Relaxed structures: PtAl2

In PtAl2, one Al atom in 16 was replaced by Mg, Co or Ag. All runs used one cell of 24 atoms, in which the atoms and the lattice relaxed.

Mg substituting for Al in PtAl2 (Fm-3m), 1 in 16, relaxed in r2SCAN:
{"group": "F-43m", "cell": {"a": 11.844}, "sites": [["Al", "4b", 0, 0, 0.5], ["Al", "4c", 0.25, 0.25, 0.25], ["Al", "4d", 0.25, 0.25, 0.75], ["Al", "24f", 0, 0, 0.2521], ["Al", "24g", 0.0021, 0.25, 0.75], ["Mg", "4a", 0, 0, 0], ["Pt", "16e", 0.1251, 0.1251, 0.6251], ["Pt", "16e", 0.1283, 0.1283, 0.1283]]}

Mg substituting for Al in PtAl2 (Fm-3m), 1 in 16, relaxed in PBEsol:
{"group": "F-43m", "cell": {"a": 11.828}, "sites": [["Al", "4b", 0, 0, 0.5], ["Al", "4c", 0.25, 0.25, 0.25], ["Al", "4d", 0.25, 0.25, 0.75], ["Al", "24f", 0, 0, 0.2517], ["Al", "24g", 0.002, 0.25, 0.75], ["Mg", "4a", 0, 0, 0], ["Pt", "16e", 0.1251, 0.1251, 0.6251], ["Pt", "16e", 0.1283, 0.1283, 0.1283]]}

Mg substituting for Al in PtAl2 (Fm-3m), 1 in 16, relaxed in r2SCAN+rVV10:
{"group": "F-43m", "cell": {"a": 11.82}, "sites": [["Al", "4b", 0, 0, 0.5], ["Al", "4c", 0.25, 0.25, 0.25], ["Al", "4d", 0.25, 0.25, 0.75], ["Al", "24f", 0, 0, 0.2519], ["Al", "24g", 0.0021, 0.25, 0.75], ["Mg", "4a", 0, 0, 0], ["Pt", "16e", 0.1251, 0.1251, 0.6251], ["Pt", "16e", 0.1283, 0.1283, 0.1283]]}

Mg substituting for Al in PtAl2 (Fm-3m), 1 in 16, relaxed in HSE06:
{"group": "F-43m", "cell": {"a": 11.847}, "sites": [["Al", "4b", 0, 0, 0.5], ["Al", "4c", 0.25, 0.25, 0.25], ["Al", "4d", 0.25, 0.25, 0.75], ["Al", "24f", 0, 0, 0.2524], ["Al", "24g", 0.0024, 0.25, 0.75], ["Mg", "4a", 0, 0, 0], ["Pt", "16e", 0.1251, 0.1251, 0.6251], ["Pt", "16e", 0.1284, 0.1284, 0.1284]]}

Co substituting for Al in PtAl2 (Fm-3m), 1 in 16, spin-polarized, relaxed in r2SCAN:
{"group": "F-43m", "cell": {"a": 11.789}, "sites": [["Al", "4b", 0, 0, 0.5], ["Al", "4c", 0.25, 0.25, 0.25], ["Al", "4d", 0.25, 0.25, 0.75], ["Al", "24f", 0, 0, 0.251], ["Al", "24g", 0.0004, 0.25, 0.25], ["Co", "4a", 0, 0, 0], ["Pt", "16e", 0.1245, 0.1245, 0.1245], ["Pt", "16e", 0.1252, 0.1252, 0.6252]]}

Co substituting for Al in PtAl2 (Fm-3m), 1 in 16, spin-polarized, relaxed in PBEsol:
{"group": "F-43m", "cell": {"a": 11.743}, "sites": [["Al", "4b", 0, 0, 0.5], ["Al", "4c", 0.25, 0.25, 0.25], ["Al", "4d", 0.25, 0.25, 0.75], ["Al", "24f", 0, 0, 0.248], ["Al", "24g", 0.0023, 0.25, 0.25], ["Co", "4a", 0, 0, 0], ["Pt", "16e", 0.1233, 0.1233, 0.1233], ["Pt", "16e", 0.125, 0.125, 0.625]]}

Co substituting for Al in PtAl2 (Fm-3m), 1 in 16, spin-polarized, relaxed in r2SCAN+rVV10:
{"group": "F-43m", "cell": {"a": 11.763}, "sites": [["Al", "4b", 0, 0, 0.5], ["Al", "4c", 0.25, 0.25, 0.25], ["Al", "4d", 0.25, 0.25, 0.75], ["Al", "24f", 0, 0, 0.2509], ["Al", "24g", 0.0005, 0.25, 0.25], ["Co", "4a", 0, 0, 0], ["Pt", "16e", 0.1243, 0.1243, 0.1243], ["Pt", "16e", 0.1251, 0.1251, 0.6251]]}

Co substituting for Al in PtAl2 (Fm-3m), 1 in 16, spin-polarized, relaxed in HSE06:
{"group": "F-43m", "cell": {"a": 11.801}, "sites": [["Al", "4b", 0, 0, 0.5], ["Al", "4c", 0.25, 0.25, 0.25], ["Al", "4d", 0.25, 0.25, 0.75], ["Al", "24f", 0, 0, 0.2516], ["Al", "24g", 0, 0.25, 0.75], ["Co", "4a", 0, 0, 0], ["Pt", "16e", 0.1253, 0.1253, 0.6253], ["Pt", "16e", 0.1254, 0.1254, 0.1254]]}

Ag substituting for Al in PtAl2 (Fm-3m), 1 in 16, relaxed in r2SCAN:
{"group": "F-43m", "cell": {"a": 11.847}, "sites": [["Ag", "4a", 0, 0, 0], ["Al", "4b", 0, 0, 0.5], ["Al", "4c", 0.25, 0.25, 0.25], ["Al", "4d", 0.25, 0.25, 0.75], ["Al", "24f", 0, 0, 0.2506], ["Al", "24g", 0.0017, 0.25, 0.75], ["Pt", "16e", 0.1252, 0.1252, 0.6252], ["Pt", "16e", 0.1299, 0.1299, 0.1299]]}

Ag substituting for Al in PtAl2 (Fm-3m), 1 in 16, relaxed in PBEsol:
{"group": "F-43m", "cell": {"a": 11.826}, "sites": [["Ag", "4a", 0, 0, 0], ["Al", "4b", 0, 0, 0.5], ["Al", "4c", 0.25, 0.25, 0.25], ["Al", "4d", 0.25, 0.25, 0.75], ["Al", "24f", 0, 0, 0.2492], ["Al", "24g", 0.0016, 0.25, 0.75], ["Pt", "16e", 0.1251, 0.1251, 0.6251], ["Pt", "16e", 0.1298, 0.1298, 0.1298]]}

Ag substituting for Al in PtAl2 (Fm-3m), 1 in 16, relaxed in r2SCAN+rVV10:
{"group": "F-43m", "cell": {"a": 11.821}, "sites": [["Ag", "4a", 0, 0, 0], ["Al", "4b", 0, 0, 0.5], ["Al", "4c", 0.25, 0.25, 0.25], ["Al", "4d", 0.25, 0.25, 0.75], ["Al", "24f", 0, 0, 0.2504], ["Al", "24g", 0.0017, 0.25, 0.75], ["Pt", "16e", 0.1252, 0.1252, 0.6252], ["Pt", "16e", 0.1298, 0.1298, 0.1298]]}

Ag substituting for Al in PtAl2 (Fm-3m), 1 in 16, relaxed in HSE06:
{"group": "F-43m", "cell": {"a": 11.851}, "sites": [["Ag", "4a", 0, 0, 0], ["Al", "4b", 0, 0, 0.5], ["Al", "4c", 0.25, 0.25, 0.25], ["Al", "4d", 0.25, 0.25, 0.75], ["Al", "24f", 0, 0, 0.2505], ["Al", "24g", 0.0019, 0.25, 0.75], ["Pt", "16e", 0.1253, 0.1253, 0.6253], ["Pt", "16e", 0.1302, 0.1302, 0.1302]]}
